Relaxed structures: Hg2SO4

In Hg2SO4, every Hg atom was replaced by Mg, Cu, Zn or Cd. Each began in the structure of Hg2SO4, and the atoms and the lattice relaxed within its symmetry.

Mg2SO4 (P2/c), relaxed in r2SCAN+D3(BJ) (VASP):
{"group": "P2/c", "cell": {"a": 5.866, "b": 4.413, "c": 8.071, "beta": 90.77}, "sites": [["Mg", "4g", 0.2207, 0.0864, 0.5502], ["O", "4g", 0.295, 0.3919, 0.7357], ["O", "4g", 0.4877, 0.2181, 0.3971], ["S", "2f", 0.5, 0.4223, 0.25]]}

Mg2SO4 (P2/c), relaxed in rev-vdW-DF2 (VASP):
{"group": "P2/c", "cell": {"a": 5.926, "b": 4.439, "c": 8.193, "beta": 91.48}, "sites": [["Mg", "4g", 0.22, 0.0871, 0.5465], ["O", "4g", 0.2946, 0.3917, 0.7342], ["O", "4g", 0.4874, 0.2176, 0.3965], ["S", "2f", 0.5, 0.4222, 0.25]]}

Cu2SO4 (P2/c), unstable to distortion according to a learned potential, relaxed in r2SCAN+D3(BJ) (VASP):
{"group": "P2/c", "cell": {"a": 4.776, "b": 5.056, "c": 8.213, "beta": 118.17}, "sites": [["Cu", "4g", 0.2631, 0.1202, 0.5727], ["O", "4g", 0.2131, 0.4456, 0.6823], ["O", "4g", 0.4815, 0.2148, 0.0974], ["S", "2f", 0.5, 0.3892, 0.25]]}

Cu2SO4 (P2/c), unstable to distortion according to a learned potential, relaxed in rev-vdW-DF2 (VASP):
{"group": "P2/c", "cell": {"a": 4.87, "b": 5.081, "c": 8.35, "beta": 118.13}, "sites": [["Cu", "4g", 0.265, 0.1195, 0.5765], ["O", "4g", 0.2152, 0.4454, 0.6836], ["O", "4g", 0.4799, 0.2139, 0.0977], ["S", "2f", 0.5, 0.3887, 0.25]]}

Zn2SO4 (P2/c), relaxed in r2SCAN+D3(BJ) (VASP):
{"group": "P2/c", "cell": {"a": 5.473, "b": 4.336, "c": 8.066, "beta": 93.64}, "sites": [["O", "4g", 0.2778, 0.384, 0.7304], ["O", "4g", 0.4872, 0.2232, 0.3977], ["S", "2f", 0.5, 0.4294, 0.25], ["Zn", "4g", 0.1971, 0.0785, 0.5331]]}

Zn2SO4 (P2/c), relaxed in rev-vdW-DF2 (VASP):
{"group": "P2/c", "cell": {"a": 5.531, "b": 4.389, "c": 8.151, "beta": 93.85}, "sites": [["O", "4g", 0.2772, 0.386, 0.7307], ["O", "4g", 0.4877, 0.2233, 0.3978], ["S", "2f", 0.5, 0.4286, 0.25], ["Zn", "4g", 0.1962, 0.0809, 0.5323]]}

Cd2SO4 (P2/c), relaxed in r2SCAN+D3(BJ) (VASP):
{"group": "P2/c", "cell": {"a": 6.269, "b": 4.359, "c": 8.252, "beta": 90.2}, "sites": [["Cd", "4g", 0.2011, 0.0516, 0.5278], ["O", "4g", 0.3047, 0.3759, 0.7492], ["O", "4g", 0.499, 0.2367, 0.3958], ["S", "2f", 0.5, 0.4396, 0.25]]}

Cd2SO4 (P2/c), relaxed in rev-vdW-DF2 (VASP):
{"group": "P2/c", "cell": {"a": 6.293, "b": 4.412, "c": 8.366, "beta": 90.64}, "sites": [["Cd", "4g", 0.2013, 0.0546, 0.5274], ["O", "4g", 0.3031, 0.3782, 0.7483], ["O", "4g", 0.4988, 0.2362, 0.3956], ["S", "2f", 0.5, 0.4385, 0.25]]}
